K2CuBiF6 (P4/mmm)

The starting structure is that of KCrF3 (Pm-3m), with Cr replaced by equal parts of Cu and Bi in one ordered arrangement.

How was it computed?
The geometry is from PBEsol (GPAW, 600 eV cutoff) under symmetry constraints. Values from the machine-learned potential PET-MAD-S 1.6 follow a separate relaxation.

Computing times, on virtual CPUs of a shared server
Method | k-points | One run
PBEsol (GPAW) | 8×8×4 | 2.4 min on 4 CPUs
r2SCAN+D3(BJ) (VASP) | 8×8×4 | not given
PET-MAD-S 1.6 | n/a | under 1 s on 1 CPU
One run is the wall time to compute the 10-atom cell from scratch, at fixed geometry with those k-points, plus any analysis of its bands, orbitals and charges, which differs between methods.

A machine-learned potential finds that this structure, once disturbed, distorts and gains at least 98 meV per atom.

Where are the atoms?
The crystal is tetragonal (P4/mmm). Its primitive cell in POSCAR format:
K2CuBiF6
1.0
4.4395 0 0
0 4.4395 0
0 0 9.1934
F K Cu Bi
6 2 1 1
Direct
0 0 0.2562
0 0.5 0
0.5 0 0
0 0 0.7438
0 0.5 0.5
0.5 0 0.5
0.5 0.5 0.1724
0.5 0.5 0.8276
0 0 0
0 0 0.5

K has 4 F at 2.73 Å; Cu has 6 F at 2.22 to 2.36 Å; Bi has 6 F at 2.22 to 2.24 Å.

What does the calculation predict?
Formation energy (eV/atom): PBEsol gives −2.153, PET-MAD-S 1.6 gives −2.394
Volume per atom (Å³): PBEsol gives 18.12, PET-MAD-S 1.6 gives 17.86

It has no band gap in PBEsol.

What is known of its stability?
At 0 K, PET-MAD-S 1.6 finds it unstable against strain.